Relaxed structures: CsZn4As3

One point defect at a time was put into CsZn4As3: As vacancy (8-fold site); As vacancy (4-fold site). The perfect cell has 32 atoms. Its lattice was held, and the atoms relaxed.

CsZn4As3 (P4/mmm), relaxed in r2SCAN:
{"group": "P4/mmm", "cell": {"a": 4.172, "c": 10.704}, "sites": [["As", "1b", 0, 0, 0.5], ["As", "2h", 0.5, 0.5, 0.2206], ["Cs", "1a", 0, 0, 0], ["Zn", "4i", 0, 0.5, 0.3473]]}

CsZn4As3 (P4/mmm), relaxed in r2SCAN+SOC:
{"group": "P4/mmm", "cell": {"a": 4.171, "c": 10.705}, "sites": [["As", "1b", 0, 0, 0.5], ["As", "2h", 0.5, 0.5, 0.2205], ["Cs", "1a", 0, 0, 0], ["Zn", "4i", 0, 0.5, 0.3473]]}

A neutral As vacancy (8-fold site) in CsZn4As3 (P4/mmm), 32-atom cell, relaxed in r2SCAN:
{"group": "I4/mmm", "cell": {"a": 8.344, "c": 21.407}, "sites": [["As", "2b", 0, 0, 0.5], ["As", "4c", 0, 0.5, 0], ["As", "16m", 0.2433, 0.2433, 0.1345], ["Cs", "4d", 0, 0.5, 0.25], ["Cs", "4e", 0, 0, 0.2512], ["Zn", "16n", 0, 0.234, 0.065], ["Zn", "16n", 0, 0.2536, 0.424]]}

A neutral As vacancy (8-fold site) in CsZn4As3 (P4/mmm), 32-atom cell, relaxed in PBEsol:
{"group": "I4/mmm", "cell": {"a": 8.28, "c": 20.984}, "sites": [["As", "2b", 0, 0, 0.5], ["As", "4c", 0, 0.5, 0], ["As", "16m", 0.2426, 0.2426, 0.1371], ["Cs", "4d", 0, 0.5, 0.25], ["Cs", "4e", 0, 0, 0.2522], ["Zn", "16n", 0, 0.2327, 0.0654], ["Zn", "16n", 0, 0.2537, 0.4231]]}

A neutral As vacancy (8-fold site) in CsZn4As3 (P4/mmm), 32-atom cell, relaxed in r2SCAN+SOC:
{"group": "I4/mmm", "cell": {"a": 8.342, "c": 21.411}, "sites": [["As", "2b", 0, 0, 0.5], ["As", "4c", 0, 0.5, 0], ["As", "16m", 0.2433, 0.2433, 0.1346], ["Cs", "4d", 0, 0.5, 0.25], ["Cs", "4e", 0, 0, 0.2512], ["Zn", "16n", 0, 0.2338, 0.065], ["Zn", "16n", 0, 0.2536, 0.4239]]}

A neutral As vacancy (4-fold site) in CsZn4As3 (P4/mmm), 32-atom cell, relaxed in r2SCAN:
{"group": "I4mm", "cell": {"a": 8.344, "c": 21.407}, "sites": [["As", "2a", 0, 0, 0.1394], ["As", "2a", 0, 0, 0.6396], ["As", "2a", 0, 0, 0.8618], ["As", "4b", 0, 0.5, 0.1412], ["As", "4b", 0, 0.5, 0.3623], ["As", "8c", 0.2486, 0.2486, 0.4997], ["Cs", "8c", 0.2477, 0.2477, 0.7508], ["Zn", "8d", 0, 0.2279, 0.4202], ["Zn", "8d", 0, 0.2509, 0.925], ["Zn", "8d", 0, 0.2511, 0.5763], ["Zn", "8d", 0, 0.2531, 0.0766]]}

A neutral As vacancy (4-fold site) in CsZn4As3 (P4/mmm), 32-atom cell, relaxed in PBEsol:
{"group": "I4mm", "cell": {"a": 8.28, "c": 20.984}, "sites": [["As", "2a", 0, 0, 0.1419], ["As", "2a", 0, 0, 0.6423], ["As", "2a", 0, 0, 0.8586], ["As", "4b", 0, 0.5, 0.1442], ["As", "4b", 0, 0.5, 0.3597], ["As", "8c", 0.2484, 0.2484, 0.4995], ["Cs", "8c", 0.2479, 0.2479, 0.7508], ["Zn", "8d", 0, 0.2278, 0.419], ["Zn", "8d", 0, 0.2504, 0.9241], ["Zn", "8d", 0, 0.2515, 0.5772], ["Zn", "8d", 0, 0.2534, 0.0774]]}

A neutral As vacancy (4-fold site) in CsZn4As3 (P4/mmm), 32-atom cell, relaxed in r2SCAN+SOC:
{"group": "I4mm", "cell": {"a": 8.342, "c": 21.411}, "sites": [["As", "2a", 0, 0, 0.1405], ["As", "2a", 0, 0, 0.6394], ["As", "2a", 0, 0, 0.8615], ["As", "4b", 0, 0.5, 0.1414], ["As", "4b", 0, 0.5, 0.3622], ["As", "8c", 0.2491, 0.2491, 0.4998], ["Cs", "8c", 0.2477, 0.2477, 0.7509], ["Zn", "8d", 0, 0.2273, 0.4195], ["Zn", "8d", 0, 0.2509, 0.9248], ["Zn", "8d", 0, 0.2515, 0.5763], ["Zn", "8d", 0, 0.2524, 0.0771]]}
